Relaxed structures: HfVS4

Sheets with different numbers of (100) layers were taken from layered HfVS4, stacked as in the bulk. Indices refer to the conventional cell of the ordered crystal (C2/m). On the hexagonal axes of the simpler crystal in which V and Hf aren't told apart, (100) is of the type {0001}. Each sheet stands free in vacuum, and its atoms and in-plane lattice relaxed.

A sheet of HfVS4 (C2/m), 1 layer, spin-polarized, relaxed in PBE+D3(BJ):
6
Lattice="5.9375 0 0 0 3.4196 0 0 0 15.958" pbc="T T F"
S 1.893 0 6.49
S 5.047 1.71 6.556
V 0 0 7.979
Hf 2.969 1.71 7.979
S 0.891 1.71 9.402
S 4.044 0 9.468

A sheet of HfVS4 (C2/m), 2 layers, spin-polarized, relaxed in PBE+D3(BJ):
12
Lattice="5.9347 0 0 0 3.4162 0 0 0 21.599" pbc="T T F"
S 1.889 0 6.483
S 5.077 1.708 6.573
Hf 2.964 1.708 7.934
V 5.907 0 8.042
S 0.925 1.708 9.415
S 4.039 0 9.456
S 4.916 1.708 12.143
S 2.095 0 12.184
V 3.047 1.708 13.557
Hf 0.056 0 13.665
S 3.878 0 15.026
S 1.131 1.708 15.116
